Trigonal MgY2GeO6 from first principles

The starting structure is a calculated one from the Alexandria database (agm002174846).

We optimised the atoms and lattice with plane-wave PBEsol in our DFT code, keeping the symmetry. We then ran G0W0@HSE06 (VASP) on the result. For comparison we relaxed it with the machine-learned potential PET-OMat-S.

Computing times, on virtual CPUs of a shared AMD EPYC server
Method | k-points | One run
PBEsol (our DFT code) | 5×5×5 | 16 s on 1 CPU
r2SCAN (our DFT code) | 5×5×5 | 20 s on 1 CPU
ωB97X (VASP) | 3×3×3 | not given
HSE06 (VASP) | 3×3×3 | not given
G0W0@HSE06 (VASP) | 3×3×3 | not given
evGW@r2SCAN (VASP) | 3×3×3 | not given
G0W0+BSE (VASP) | 5×5×5 | not given
PET-OMat-S | n/a | under 1 s on 1 CPU
One run is the wall time to compute the 10-atom cell from scratch, at fixed geometry with those k-points, plus any analysis of its bands, orbitals and charges, which differs between methods. The time of a method with +BSE in its name includes its semilocal bands and screening, but not the run whose gap it borrows.

The G0W0@HSE06 gap is rough, as its basis and k-mesh aren't fully converged.

The crystal is trigonal (R-3). Its primitive cell in extended XYZ format, in Å:
10
Lattice="2.7125 1.5661 4.2887 -2.7125 1.5661 4.2887 0 -3.1321 4.2887" pbc="T T T"
O -1.016 -1.166 7.52
O 1.016 1.166 5.346
O 1.518 -0.296 7.52
O -1.518 0.296 5.346
O -0.502 1.462 7.52
O 0.502 -1.463 5.346
Mg 0 0 0
Ge 0 0 6.433
Y 0 0 3.353
Y 0 0 9.513

Property | Method and value
Band gap (eV) | PBEsol gives 4.91, G0W0@HSE06 gives 7.61
Formation energy (eV/atom) | PBEsol gives −2.916
Volume per atom (Å³) | PBEsol gives 10.93, PET-OMat-S gives 11.38
Mean static permittivity | PBEsol gives 39.5
Bulk modulus (GPa) | PBEsol gives 137, PET-OMat-S gives 123

In PBEsol the gap is direct; the valence edge is mainly O p. evGW@r2SCAN tends to overestimate gaps. The self-consistent evGW@r2SCAN in the program VASP gives a band gap of 7.86 eV. ωB97X typically makes a semiconductor's gap 4.2 eV too wide. The hybrid ωB97X in the program VASP disagrees on the band gap, giving 11.94 eV. Excitons were added by the Bethe-Salpeter equation (G0W0+BSE, in VASP), on PBEsol bands moved rigidly to the gap of G0W0@HSE06. The equation's k-mesh and limited bands can put its refractive index 5% off, or 10% near the absorption edge. Too narrow a borrowed gap puts the excitons too low by as much, and an index too high. In G0W0+BSE, the mean refractive index at 589 nm is 2.01.

At 0 K, PBEsol finds no imaginary vibration at the zone centre, though r2SCAN in our DFT code finds a vibration that is very soft or unstable.